Relaxed structures: In4HgS3

In In4HgS3, every Hg atom was replaced by Mg, Zn or Cd. Each began in the structure of In4HgS3, and the atoms and the lattice relaxed within its symmetry.

In4HgS3 (P2/c), relaxed in PBEsol (VASP):
{"group": "P2/c", "cell": {"a": 7.08, "b": 8.11, "c": 6.768, "beta": 109.45}, "sites": [["Hg", "2e", 0, 0.1262, 0.25], ["In", "4g", 0.2475, 0.3802, 0.5022], ["In", "4g", 0.2614, 0.1313, 0.9952], ["S", "2e", 0, 0.3755, 0.75], ["S", "2f", 0.5, 0.1389, 0.75], ["S", "2f", 0.5, 0.3834, 0.25]]}

In4MgS3 (P2/c), unstable to distortion according to a learned potential, relaxed in PBEsol (VASP):
{"group": "P2/c", "cell": {"a": 6.771, "b": 9.236, "c": 6.511, "beta": 113.67}, "sites": [["In", "4g", 0.2319, 0.3745, 0.4786], ["In", "4g", 0.2693, 0.1729, 0.9993], ["Mg", "2e", 0, 0.0886, 0.25], ["S", "2e", 0, 0.3805, 0.75], ["S", "2f", 0.5, 0.1678, 0.75], ["S", "2f", 0.5, 0.4053, 0.25]]}

In4ZnS3 (P2/c), relaxed in PBEsol (VASP):
{"group": "P2/c", "cell": {"a": 7.038, "b": 7.879, "c": 6.613, "beta": 108.84}, "sites": [["In", "4g", 0.2411, 0.3677, 0.4889], ["In", "4g", 0.2518, 0.1243, 0.0008], ["S", "2e", 0, 0.3771, 0.75], ["S", "2f", 0.5, 0.1354, 0.75], ["S", "2f", 0.5, 0.3849, 0.25], ["Zn", "2e", 0, 0.1191, 0.25]]}

In4CdS3 (P2/c), relaxed in PBEsol (VASP) (doubtful: two programs disagree under PBEsol):
{"group": "P2/c", "cell": {"a": 7.108, "b": 8.197, "c": 6.681, "beta": 109.82}, "sites": [["Cd", "2e", 0, 0.1144, 0.25], ["In", "4g", 0.2427, 0.3756, 0.4947], ["In", "4g", 0.2655, 0.139, 0.9964], ["S", "2e", 0, 0.3769, 0.75], ["S", "2f", 0.5, 0.142, 0.75], ["S", "2f", 0.5, 0.3868, 0.25]]}
